Relaxed structures: MgZnSi2As4

In MgZnSi2As4, every Si atom was replaced by Ge or Pb. Each began in the structure of MgZnSi2As4, and the atoms and the lattice relaxed within its symmetry.

MgZnSi2As4 (I-4), relaxed in PBEsol (our DFT code):
{"group": "I-4", "cell": {"a": 5.73, "c": 10.876}, "sites": [["As", "8g", 0.2266, 0.2415, 0.3713], ["Mg", "2a", 0, 0, 0], ["Si", "2b", 0, 0, 0.5], ["Si", "2c", 0, 0.5, 0.25], ["Zn", "2d", 0, 0.5, 0.75]]}

MgZnSi2As4 (I-4), relaxed in rev-vdW-DF2 (VASP):
{"group": "I-4", "cell": {"a": 5.779, "c": 10.978}, "sites": [["As", "8g", 0.2274, 0.2429, 0.372], ["Mg", "2a", 0, 0, 0], ["Si", "2b", 0, 0, 0.5], ["Si", "2c", 0, 0.5, 0.25], ["Zn", "2d", 0, 0.5, 0.75]]}

MgZnSi2As4 (I-4), relaxed in TM (VASP):
{"group": "I-4", "cell": {"a": 5.728, "c": 10.808}, "sites": [["As", "8g", 0.2256, 0.2421, 0.3715], ["Mg", "2a", 0, 0, 0], ["Si", "2b", 0, 0, 0.5], ["Si", "2c", 0, 0.5, 0.25], ["Zn", "2d", 0, 0.5, 0.75]]}

MgZnSi2As4 (I-4), relaxed in LDA (SIESTA):
{"group": "I-4", "cell": {"a": 5.718, "c": 10.863}, "sites": [["As", "8g", 0.2279, 0.2418, 0.3714], ["Mg", "2a", 0, 0, 0], ["Si", "2b", 0, 0, 0.5], ["Si", "2c", 0, 0.5, 0.25], ["Zn", "2d", 0, 0.5, 0.75]]}

MgZnGe2As4 (I-4), relaxed in rev-vdW-DF2 (VASP):
{"group": "I-4", "cell": {"a": 5.842, "c": 11.336}, "sites": [["As", "8g", 0.2396, 0.242, 0.3718], ["Ge", "2b", 0, 0, 0.5], ["Ge", "2c", 0, 0.5, 0.25], ["Mg", "2a", 0, 0, 0], ["Zn", "2d", 0, 0.5, 0.75]]}

MgZnGe2As4 (I-4), relaxed in TM (VASP):
{"group": "I-4", "cell": {"a": 5.777, "c": 11.167}, "sites": [["As", "8g", 0.2375, 0.2413, 0.3713], ["Ge", "2b", 0, 0, 0.5], ["Ge", "2c", 0, 0.5, 0.25], ["Mg", "2a", 0, 0, 0], ["Zn", "2d", 0, 0.5, 0.75]]}

MgZnGe2As4 (I-4), relaxed in LDA (SIESTA):
{"group": "I-4", "cell": {"a": 5.78, "c": 11.231}, "sites": [["As", "8g", 0.2406, 0.241, 0.3713], ["Ge", "2b", 0, 0, 0.5], ["Ge", "2c", 0, 0.5, 0.25], ["Mg", "2a", 0, 0, 0], ["Zn", "2d", 0, 0.5, 0.75]]}

MgZnPb2As4 (I-4), relaxed in rev-vdW-DF2 (VASP):
{"group": "I-4", "cell": {"a": 6.073, "c": 12.352}, "sites": [["As", "8g", 0.2218, 0.2599, 0.8712], ["Mg", "2a", 0, 0, 0], ["Pb", "2b", 0, 0, 0.5], ["Pb", "2c", 0, 0.5, 0.25], ["Zn", "2d", 0, 0.5, 0.75]]}

MgZnPb2As4 (I-4), relaxed in TM (VASP):
{"group": "I-4", "cell": {"a": 6.006, "c": 12.201}, "sites": [["As", "8g", 0.2227, 0.2607, 0.8708], ["Mg", "2a", 0, 0, 0], ["Pb", "2b", 0, 0, 0.5], ["Pb", "2c", 0, 0.5, 0.25], ["Zn", "2d", 0, 0.5, 0.75]]}

MgZnPb2As4 (I-4), relaxed in LDA (SIESTA):
{"group": "I-4", "cell": {"a": 5.994, "c": 12.203}, "sites": [["As", "8g", 0.2222, 0.2607, 0.8707], ["Mg", "2a", 0, 0, 0], ["Pb", "2b", 0, 0, 0.5], ["Pb", "2c", 0, 0.5, 0.25], ["Zn", "2d", 0, 0.5, 0.75]]}

MgZnGe2As4 (I-4), held on the lattice of MgZnSi2As4, relaxed in r2SCAN (our DFT code):
{"group": "I-4", "cell": {"a": 5.742, "c": 10.895}, "sites": [["As", "8g", 0.2379, 0.2417, 0.3717], ["Ge", "2b", 0, 0, 0.5], ["Ge", "2c", 0, 0.5, 0.25], ["Mg", "2a", 0, 0, 0], ["Zn", "2d", 0, 0.5, 0.75]]}

MgZnGe2As4 (I-4), held on the lattice of MgZnSi2As4, relaxed in PBEsol (our DFT code):
{"group": "I-4", "cell": {"a": 5.73, "c": 10.876}, "sites": [["As", "8g", 0.2394, 0.2408, 0.3712], ["Ge", "2b", 0, 0, 0.5], ["Ge", "2c", 0, 0.5, 0.25], ["Mg", "2a", 0, 0, 0], ["Zn", "2d", 0, 0.5, 0.75]]}

MgZnGe2As4 (I-4), held on the lattice of MgZnSi2As4, relaxed in rev-vdW-DF2 (VASP):
{"group": "I-4", "cell": {"a": 5.779, "c": 10.978}, "sites": [["As", "8g", 0.2402, 0.2421, 0.3719], ["Ge", "2b", 0, 0, 0.5], ["Ge", "2c", 0, 0.5, 0.25], ["Mg", "2a", 0, 0, 0], ["Zn", "2d", 0, 0.5, 0.75]]}

MgZnGe2As4 (I-4), held on the lattice of MgZnSi2As4, relaxed in TM (VASP):
{"group": "I-4", "cell": {"a": 5.728, "c": 10.81}, "sites": [["As", "8g", 0.2384, 0.2414, 0.3714], ["Ge", "2b", 0, 0, 0.5], ["Ge", "2c", 0, 0.5, 0.25], ["Mg", "2a", 0, 0, 0], ["Zn", "2d", 0, 0.5, 0.75]]}

MgZnGe2As4 (I-4), held on the lattice of MgZnSi2As4, relaxed in LDA (SIESTA):
{"group": "I-4", "cell": {"a": 5.718, "c": 10.863}, "sites": [["As", "8g", 0.2412, 0.7587, 0.6285], ["Ge", "2b", 0, 0, 0.5], ["Ge", "2c", 0, 0.5, 0.25], ["Mg", "2a", 0, 0, 0], ["Zn", "2d", 0, 0.5, 0.75]]}
